Relaxed structures: SnGeO4

In SnGeO4, every Ge atom was replaced by Si or Hf. Each began in the structure of SnGeO4, and the atoms and the lattice relaxed within its symmetry.

SnGeO4 (I41md), relaxed in PBE (VASP):
{"group": "I4_1md", "cell": {"a": 6.617, "c": 6.15}, "sites": [["Ge", "4a", 0, 0, 0.2524], ["O", "8b", 0, 0.3067, 0.2666], ["O", "8b", 0, 0.3104, 0.7326], ["Sn", "4a", 0, 0, 0.7494]]}

SnSiO4 (I41md), unstable to distortion according to a learned potential, relaxed in PBE (VASP):
{"group": "I4_1md", "cell": {"a": 6.465, "c": 5.944}, "sites": [["O", "8b", 0, 0.3095, 0.2791], ["O", "8b", 0, 0.3141, 0.7192], ["Si", "4a", 0, 0, 0.2536], ["Sn", "4a", 0, 0, 0.7497]]}

SnHfO4 (I41md), relaxed in PBE (VASP):
{"group": "I4_1md", "cell": {"a": 6.853, "c": 6.486}, "sites": [["Hf", "4a", 0, 0, 0.2476], ["O", "8b", 0, 0.3045, 0.2506], ["O", "8b", 0, 0.3057, 0.7496], ["Sn", "4a", 0, 0, 0.752]]}

SnSiO4 (I41md), held on the lattice of SnGeO4, relaxed in PBE (VASP):
{"group": "I4_1md", "cell": {"a": 6.617, "c": 6.15}, "sites": [["O", "8b", 0, 0.3139, 0.28], ["O", "8b", 0, 0.3164, 0.7187], ["Si", "4a", 0, 0, 0.2539], ["Sn", "4a", 0, 0, 0.7488]]}
